Relaxed structures: GaAs

Biaxial strain was applied to GaAs in the (11-20) plane. Positive strain is tensile. The atoms and the rest of the lattice relaxed, so that the only stress is the imposed one.

GaAs (P63mc), relaxed in LDA (SIESTA):
{"group": "P6_3mc", "cell": {"a": 3.978, "c": 6.555}, "sites": [["As", "2b", "1/3", "2/3", 0.3739], ["Ga", "2b", "1/3", "2/3", 0]]}

GaAs (P63mc), -3% biaxial strain in the (11-20) plane, relaxed in HSE06 (VASP):
{"group": "Cmc2_1", "cell": {"a": 4.08, "b": 6.723, "c": 6.395}, "sites": [["As", "4a", 0, 0.3251, 0.6242], ["Ga", "4a", 0, 0.3358, 0.0019]]}

GaAs (P63mc), -3% biaxial strain in the (11-20) plane, relaxed in PBEsol (VASP):
{"group": "Cmc2_1", "cell": {"a": 4.072, "b": 6.703, "c": 6.379}, "sites": [["As", "4a", 0, 0.3238, 0.6242], ["Ga", "4a", 0, 0.3368, 0.0019]]}

GaAs (P63mc), -3% biaxial strain in the (11-20) plane, relaxed in r2SCAN (VASP):
{"group": "Cmc2_1", "cell": {"a": 4.07, "b": 6.709, "c": 6.391}, "sites": [["As", "4a", 0, 0.3252, 0.6245], ["Ga", "4a", 0, 0.3357, 0.0016]]}

GaAs (P63mc), -3% biaxial strain in the (11-20) plane, relaxed in LDA (SIESTA):
{"group": "Cmc2_1", "cell": {"a": 4.06, "b": 6.683, "c": 6.359}, "sites": [["As", "4a", 0, 0.3238, 0.6242], ["Ga", "4a", 0, 0.3368, 0.0019]]}

GaAs (P63mc), -1.5% biaxial strain in the (11-20) plane, relaxed in HSE06 (VASP):
{"group": "Cmc2_1", "cell": {"a": 4.04, "b": 6.827, "c": 6.494}, "sites": [["As", "4a", 0, 0.33, 0.6252], ["Ga", "4a", 0, 0.334, 0.0009]]}

GaAs (P63mc), -1.5% biaxial strain in the (11-20) plane, relaxed in PBEsol (VASP):
{"group": "Cmc2_1", "cell": {"a": 4.027, "b": 6.806, "c": 6.478}, "sites": [["As", "4a", 0, 0.3297, 0.6252], ["Ga", "4a", 0, 0.3342, 0.0009]]}

GaAs (P63mc), -1.5% biaxial strain in the (11-20) plane, relaxed in LDA (SIESTA):
{"group": "Cmc2_1", "cell": {"a": 4.015, "b": 6.787, "c": 6.457}, "sites": [["As", "4a", 0, 0.3297, 0.6252], ["Ga", "4a", 0, 0.3342, 0.0009]]}

GaAs (P63mc), +1.5% biaxial strain in the (11-20) plane, relaxed in HSE06 (VASP):
{"group": "Cmc2_1", "cell": {"a": 3.974, "b": 7.035, "c": 6.692}, "sites": [["As", "4a", 0, 0.3358, 0.1265], ["Ga", "4a", 0, 0.3329, 0.4996]]}

GaAs (P63mc), +1.5% biaxial strain in the (11-20) plane, relaxed in PBEsol (VASP):
{"group": "Cmc2_1", "cell": {"a": 3.959, "b": 7.014, "c": 6.675}, "sites": [["As", "4a", 0, 0.3359, 0.1267], ["Ga", "4a", 0, 0.333, 0.4994]]}

GaAs (P63mc), +1.5% biaxial strain in the (11-20) plane, relaxed in r2SCAN (VASP):
{"group": "Cmc2_1", "cell": {"a": 3.965, "b": 7.021, "c": 6.688}, "sites": [["As", "4a", 0, 0.3355, 0.1267], ["Ga", "4a", 0, 0.3333, 0.4994]]}

GaAs (P63mc), +1.5% biaxial strain in the (11-20) plane, relaxed in LDA (SIESTA):
{"group": "Cmc2_1", "cell": {"a": 3.947, "b": 6.993, "c": 6.654}, "sites": [["As", "4a", 0, 0.3359, 0.1267], ["Ga", "4a", 0, 0.333, 0.4994]]}

GaAs (P63mc), +3% biaxial strain in the (11-20) plane, relaxed in HSE06 (VASP):
{"group": "Cmc2_1", "cell": {"a": 3.95, "b": 7.139, "c": 6.791}, "sites": [["As", "4a", 0, 0.3376, 0.127], ["Ga", "4a", 0, 0.3328, 0.4991]]}

GaAs (P63mc), +3% biaxial strain in the (11-20) plane, relaxed in PBEsol (VASP):
{"group": "Cmc2_1", "cell": {"a": 3.934, "b": 7.117, "c": 6.774}, "sites": [["As", "4a", 0, 0.3378, 0.1272], ["Ga", "4a", 0, 0.333, 0.4989]]}

GaAs (P63mc), +3% biaxial strain in the (11-20) plane, relaxed in r2SCAN (VASP):
{"group": "Cmc2_1", "cell": {"a": 3.942, "b": 7.124, "c": 6.787}, "sites": [["As", "4a", 0, 0.3374, 0.127], ["Ga", "4a", 0, 0.3331, 0.4991]]}

GaAs (P63mc), +3% biaxial strain in the (11-20) plane, relaxed in LDA (SIESTA):
{"group": "Cmc2_1", "cell": {"a": 3.921, "b": 7.097, "c": 6.752}, "sites": [["As", "4a", 0, 0.3377, 0.1272], ["Ga", "4a", 0, 0.3331, 0.4989]]}

GaAs (P63mc), +3% biaxial strain in the (11-20) plane, other dimensions held, relaxed in HSE06 (VASP):
{"group": "Cmc2_1", "cell": {"a": 4.002, "b": 7.139, "c": 6.791}, "sites": [["As", "4a", 0, 0.3363, 0.1266], ["Ga", "4a", 0, 0.3329, 0.4995]]}

GaAs (P63mc), +3% biaxial strain in the (11-20) plane, other dimensions held, relaxed in PBEsol (VASP):
{"group": "Cmc2_1", "cell": {"a": 3.989, "b": 7.117, "c": 6.774}, "sites": [["As", "4a", 0, 0.3364, 0.1267], ["Ga", "4a", 0, 0.333, 0.4994]]}

GaAs (P63mc), +3% biaxial strain in the (11-20) plane, other dimensions held, relaxed in r2SCAN (VASP):
{"group": "Cmc2_1", "cell": {"a": 3.993, "b": 7.124, "c": 6.787}, "sites": [["As", "4a", 0, 0.3362, 0.1266], ["Ga", "4a", 0, 0.333, 0.4995]]}

GaAs (P63mc), +3% biaxial strain in the (11-20) plane, other dimensions held, relaxed in LDA (SIESTA):
{"group": "Cmc2_1", "cell": {"a": 3.978, "b": 7.097, "c": 6.752}, "sites": [["As", "4a", 0, 0.3363, 0.1268], ["Ga", "4a", 0, 0.3332, 0.4994]]}
